Trigonal RbLiTiF6 from first principles

The starting structure is a calculated one from the Alexandria database (agm005068580).

How was it computed?
Structure relaxed by r2SCAN in our DFT code. Also run on that structure: the hybrid HSE06 (our DFT code). Relaxed separately: PBEsol (our DFT code) and the machine-learned potential PET-MAD-S 1.6+D3(BJ).

Computing times, on virtual CPUs of a shared AMD EPYC server
Method | k-points | One run
r2SCAN (our DFT code) | 5×5×4 | 20 s on 1 CPU
PBEsol (our DFT code) | 5×5×4 | 14 s on 1 CPU
MN15-L (VASP) | 5×5×4 | not given
r2SCAN+D3(BJ)-ATM (our DFT code) | 5×5×4 | 16 s on 1 CPU
PBE0 (Quantum ESPRESSO) | 3×3×2 | not given
HSE06 (our DFT code) | 3×3×2 | 47 s on 1 CPU
HSE06+BSE (VASP) | 4×4×3 | not given
PET-MAD-S 1.6+D3(BJ) | n/a | under 1 s on 1 CPU
One run is the wall time to compute the 9-atom cell from scratch, at fixed geometry with those k-points, plus any analysis of its bands, orbitals and charges, which differs between methods. The time of a method with +BSE in its name includes its semilocal bands and screening, but not the run whose gap it borrows.

What does the calculation predict?
Property | r2SCAN | HSE06 | PBEsol | PET-MAD-S 1.6+D3(BJ)
Band gap (eV) | 5.61 | 7.29 | 5.12 | n/a
Formation energy (eV/atom) | −3.513 | n/a | −3.278 | −3.545
Volume per atom (Å³) | 15.88 | n/a | 15.93 | 15.54
Mean static permittivity | 5.9 | n/a | 6.4 | n/a
Bulk modulus (GPa) | n/a | n/a | 27 | 32
Mean electronic permittivity | 2.05 | n/a | 2.13 | n/a

In r2SCAN the gap is nearly direct; the valence edge is mainly F p; the conduction edge is mainly Ti d. Excitons were added by the Bethe-Salpeter equation (HSE06+BSE, in VASP), on PBEsol bands moved rigidly to the gap of HSE06. In tests, such excitons' binding energies lay up to 35% above those of published calculations. The ions are held still. In a polar crystal their screening weakens the real binding, at times severalfold if it is well under 1 eV. The equation's k-mesh and limited bands can put its refractive index 5% off, or 10% near the absorption edge. HSE06's gap is often 1 to 3 eV too narrow in a wide-gap crystal, and about 1 eV in a thin film, which puts the excitons too low by as much, and an index up to 15% too high. In HSE06+BSE, the lowest direct exciton's binding energy is 3.97 eV, the lowest bright exciton's energy is 4.20 eV and the mean refractive index at 589 nm is 1.55. The binding energy counts from the smallest direct gap, and that exciton is dark or weak.

What is known of its stability?
At 0 K, r2SCAN finds no imaginary vibration at the zone centre.

Where are the atoms?
The crystal is trigonal (P312). Its primitive cell in fractional coordinates:
a, b, c = 5.218, 5.218, 6.059 Å; α, β, γ = 90°, 90°, 120°
Li 0.3333 0.6667 0.5
F 0.3947 0.0211 0.3223
F 0.9789 0.3736 0.3223
F 0.6264 0.6053 0.3223
F 0.9789 0.6053 0.6777
F 0.6264 0.0211 0.6777
F 0.3947 0.3736 0.6777
Ti 0.6667 0.3333 0.5
Rb 0 0 0

Rb has 6 F at 2.80 Å; Li has 6 F at 2.02 Å; Ti has 6 F at 1.87 Å.